Relaxed structures: ScZrBi

The outermost plane of Sc on both faces of a (001) film of ScZrBi was replaced by Li, Lu or Hf. The film has 6 atoms in its cell. They relaxed, at the in-plane lattice that an earlier step gave it.

A (001) film of ScZrBi, about 8 Å thick (on the ordered crystal's own axes), relaxed in PBEsol (our DFT code):
6
Lattice="4.2247 0 0 0 4.2247 0 0 0 18.4268" pbc="T T F"
Bi 2.112 0 6.845
Sc 0 2.112 6.847
Zr 0 0 9.213
Zr 2.112 2.112 9.213
Sc 2.112 0 11.58
Bi 0 2.112 11.582

A (001) film of ScZrBi, about 8 Å thick (on the ordered crystal's own axes), relaxed in LDA (Quantum ESPRESSO):
6
Lattice="4.2247 0 0 0 4.2247 0 0 0 18.4268" pbc="T T F"
Bi 2.112 0 6.879
Sc 0 2.112 6.875
Zr 0 0 9.213
Zr 2.112 2.112 9.213
Bi 0 2.112 11.548
Sc 2.112 0 11.552

A (001) film of ScZrBi, about 8 Å thick (on the ordered crystal's own axes), relaxed in r2SCAN (our DFT code):
6
Lattice="4.2247 0 0 0 4.2247 0 0 0 18.4268" pbc="T T F"
Bi 2.112 0 6.8
Sc 0 2.112 6.793
Zr 0 0 9.213
Zr 2.112 2.112 9.213
Sc 2.112 0 11.634
Bi 0 2.112 11.627

A (001) film of ScZrBi, about 8 Å thick (on the ordered crystal's own axes), relaxed in optB88-vdW (CP2K):
6
Lattice="4.2247 0 0 0 4.2247 0 0 0 18.4268" pbc="T T F"
Bi 2.112 0 6.695
Sc 0 2.112 6.799
Zr 0 0 9.213
Zr 2.112 2.112 9.213
Sc 2.112 0 11.628
Bi 0 2.112 11.731

A (001) film of ScZrBi, about 8 Å thick (on the ordered crystal's own axes), with Li for the outermost Sc, relaxed in PBEsol (our DFT code):
6
Lattice="4.2247 0 0 0 4.2247 0 0 0 17.737" pbc="T T F"
Li 0 2.112 6.399
Bi 2.112 0 6.64
Zr 0 0 8.868
Zr 2.112 2.112 8.868
Bi 0 2.112 11.097
Li 2.112 0 11.338

A (001) film of ScZrBi, about 8 Å thick (on the ordered crystal's own axes), with Li for the outermost Sc, relaxed in r2SCAN (our DFT code):
6
Lattice="4.2247 0 0 0 4.2247 0 0 0 17.737" pbc="T T F"
Li 0 2.112 6.373
Bi 2.112 0 6.644
Zr 0 0 8.868
Zr 2.112 2.112 8.868
Bi 0 2.112 11.093
Li 2.112 0 11.364

A (001) film of ScZrBi, about 8 Å thick (on the ordered crystal's own axes), with Lu for the outermost Sc, relaxed in PBEsol (our DFT code):
6
Lattice="4.2247 0 0 0 4.2247 0 0 0 17.737" pbc="T T F"
Lu 0 2.112 6.385
Bi 2.112 0 6.49
Zr 0 0 8.868
Zr 2.112 2.112 8.868
Bi 0 2.112 11.247
Lu 2.112 0 11.352

A (001) film of ScZrBi, about 8 Å thick (on the ordered crystal's own axes), with Lu for the outermost Sc, relaxed in r2SCAN (our DFT code):
6
Lattice="4.2247 0 0 0 4.2247 0 0 0 17.737" pbc="T T F"
Lu 0 2.112 6.324
Bi 2.112 0 6.444
Zr 0 0 8.868
Zr 2.112 2.112 8.868
Bi 0 2.112 11.293
Lu 2.112 0 11.413

A (001) film of ScZrBi, about 8 Å thick (on the ordered crystal's own axes), with Hf for the outermost Sc, relaxed in PBEsol (our DFT code):
6
Lattice="4.2247 0 0 0 4.2247 0 0 0 17.737" pbc="T T F"
Bi 2.112 0 6.285
Hf 0 2.112 6.674
Zr 0 0 8.868
Zr 2.112 2.112 8.868
Hf 2.112 0 11.063
Bi 0 2.112 11.452

A (001) film of ScZrBi, about 8 Å thick (on the ordered crystal's own axes), with Hf for the outermost Sc, relaxed in LDA (Quantum ESPRESSO):
6
Lattice="4.2247 0 0 0 4.2247 0 0 0 17.737" pbc="T T F"
Bi 2.112 0 6.363
Hf 0 2.112 6.708
Zr 0 0 8.868
Zr 2.112 2.112 8.868
Hf 2.112 0 11.029
Bi 0 2.112 11.374

A (001) film of ScZrBi, about 8 Å thick (on the ordered crystal's own axes), with Hf for the outermost Sc, relaxed in r2SCAN (our DFT code):
6
Lattice="4.2247 0 0 0 4.2247 0 0 0 17.737" pbc="T T F"
Bi 2.112 0 6.202
Hf 0 2.112 6.628
Zr 0 0 8.868
Zr 2.112 2.112 8.868
Hf 2.112 0 11.109
Bi 0 2.112 11.535

A (001) film of ScZrBi, about 8 Å thick (on the ordered crystal's own axes), with Hf for the outermost Sc, relaxed in optB88-vdW (CP2K):
6
Lattice="4.2247 0 0 0 4.2247 0 0 0 17.737" pbc="T T F"
Bi 2.112 0 6.048
Hf 0 2.112 6.629
Zr 0 0 8.868
Zr 2.112 2.112 8.868
Hf 2.112 0 11.108
Bi 0 2.112 11.689
